Crystal record: BeCdHgS3 (P3m1)

The starting structure is that of CdS (F-43m), with 1/3 of the Cd replaced by Be and 1/3 of the Cd replaced by Hg in one ordered arrangement.

How was it computed?
The geometry is from r2SCAN (VASP, 450 eV cutoff) under symmetry constraints. Values from the hybrid HSE06 (VASP) and PBEsol (VASP) follow a separate relaxation.

Computing times, on virtual CPUs of a shared Intel Xeon server
Method | k-points | One run
r2SCAN (VASP) | 7×7×3 | not given
r2SCAN (GPAW) | 7×7×3 | 1.9 min on 2 CPUs
PBEsol (VASP) | 7×7×3 | not given
SCAN (GPAW) | 7×7×3 | 2 min on 2 CPUs
mTASK (VASP) | 7×7×3 | not given
M06-2X (VASP) | 4×4×2 | not given
HSE06 (VASP) | 4×4×2 | not given
One run is the wall time to compute the 6-atom cell from scratch, at fixed geometry with those k-points, plus any analysis of its bands, orbitals and charges, which differs between methods. Semilocal runs correct the energies, forces and stresses of HSE06 (VASP) for a coarse k-mesh, and a single run's time leaves them out.

Spin-orbit coupling is left out of the properties listed below, though the crystal holds Hg. The formation energy's elemental references include the S8 molecule. The HSE06 k-mesh is coarse, which can put its gap about 0.05 eV off.

Where are the atoms?
data_BeCdHgS3
_symmetry_space_group_name_H-M 'P3m1'
_symmetry_Int_Tables_number 156
_cell_length_a 3.906
_cell_length_b 3.906
_cell_length_c 9.881
_cell_angle_alpha 90
_cell_angle_beta 90
_cell_angle_gamma 120
loop_
_atom_site_label
_atom_site_fract_x
_atom_site_fract_y
_atom_site_fract_z
Be1 0 0 0.9964
S1 0 0 0.7894
S2 0.6667 0.3333 0.4222
S3 0.3333 0.6667 0.0571
Cd1 0.3333 0.6667 0.3113
Hg1 0.6667 0.3333 0.6735

What does the calculation predict?
Property | r2SCAN | HSE06 | PBEsol
Band gap (eV) | 1.22 | 1.87 | 0.81
Formation energy (eV/atom) | −0.598 | −0.562 | −0.497
Volume per atom (Å³) | 21.77 | 21.75 | 21.26
Bulk modulus (GPa) | 65 | n/a | 66
Harmonic-mean electron mass (m_e) | 0.163 | 0.181 | 0.126

In r2SCAN the gap is direct; the valence edge is mainly S p; the conduction edge is mainly S s and Hg s. M06-2X typically makes a semiconductor's gap 2.3 eV too wide. The hybrid M06-2X in the program VASP disagrees on the band gap, giving 4.28 eV.

What is known of its stability?
At 0 K, PBEsol finds no imaginary vibration at the zone centre.